Relaxed structures: MgGeN2

In MgGeN2, one Mg atom in 7 was replaced by Ag, In or Sb. All runs used one cell of 28 atoms, in which the atoms and the lattice relaxed.

Ag substituting for Mg in MgGeN2 (R-3m), 1 in 7, spin-polarized, relaxed in r2SCAN (VASP):
{"group": "R-3", "cell": {"a": 7.87, "c": 15.126}, "sites": [["Ag", "3b", 0, 0, 0.5], ["Ge", "3a", 0, 0, 0], ["Ge", "18f", 0.0516, 0.8128, 0.6671], ["Mg", "18f", 0.0484, 0.8094, 0.167], ["N", "6c", 0, 0, 0.2586], ["N", "18f", 0.0451, 0.8089, 0.9252], ["N", "18f", 0.0484, 0.8051, 0.4035]]}

Ag substituting for Mg in MgGeN2 (R-3m), 1 in 7, spin-polarized, relaxed in PBE (VASP):
{"group": "R-3", "cell": {"a": 7.952, "c": 15.293}, "sites": [["Ag", "3b", 0, 0, 0.5], ["Ge", "3a", 0, 0, 0], ["Ge", "18f", 0.0518, 0.8131, 0.667], ["Mg", "18f", 0.0486, 0.8094, 0.167], ["N", "6c", 0, 0, 0.2583], ["N", "18f", 0.0451, 0.8089, 0.925], ["N", "18f", 0.0483, 0.8052, 0.4036]]}

In substituting for Mg in MgGeN2 (R-3m), 1 in 7, relaxed in r2SCAN (VASP):
{"group": "R-3", "cell": {"a": 7.933, "c": 15.089}, "sites": [["Ge", "3b", 0, 0, 0.5], ["Ge", "18f", 0.0521, 0.2412, 0.1684], ["In", "3a", 0, 0, 0], ["Mg", "18f", 0.0452, 0.2342, 0.667], ["N", "6c", 0, 0, 0.2415], ["N", "18f", 0.0466, 0.2368, 0.425], ["N", "18f", 0.047, 0.2419, 0.907]]}

In substituting for Mg in MgGeN2 (R-3m), 1 in 7, relaxed in PBE (VASP):
{"group": "R-3", "cell": {"a": 8.017, "c": 15.258}, "sites": [["Ge", "3b", 0, 0, 0.5], ["Ge", "18f", 0.0524, 0.2411, 0.1683], ["In", "3a", 0, 0, 0], ["Mg", "18f", 0.0453, 0.2343, 0.667], ["N", "6c", 0, 0, 0.2417], ["N", "18f", 0.0467, 0.237, 0.4248], ["N", "18f", 0.047, 0.2418, 0.9071]]}

Sb substituting for Mg in MgGeN2 (R-3m), 1 in 7, relaxed in r2SCAN (VASP):
{"group": "R-3", "cell": {"a": 8.006, "c": 15.122}, "sites": [["Ge", "3a", 0, 0, 0], ["Ge", "18f", 0.0566, 0.8125, 0.6694], ["Mg", "18f", 0.0446, 0.8123, 0.1674], ["N", "6c", 0, 0, 0.2594], ["N", "18f", 0.0456, 0.7996, 0.4072], ["N", "18f", 0.0463, 0.8105, 0.9246], ["Sb", "3b", 0, 0, 0.5]]}

Sb substituting for Mg in MgGeN2 (R-3m), 1 in 7, relaxed in PBE (VASP):
{"group": "R-3", "cell": {"a": 8.091, "c": 15.278}, "sites": [["Ge", "3b", 0, 0, 0.5], ["Ge", "18f", 0.0566, 0.244, 0.1693], ["Mg", "18f", 0.0446, 0.2323, 0.6674], ["N", "6c", 0, 0, 0.2408], ["N", "18f", 0.0455, 0.2455, 0.9077], ["N", "18f", 0.0467, 0.2364, 0.4245], ["Sb", "3a", 0, 0, 0]]}
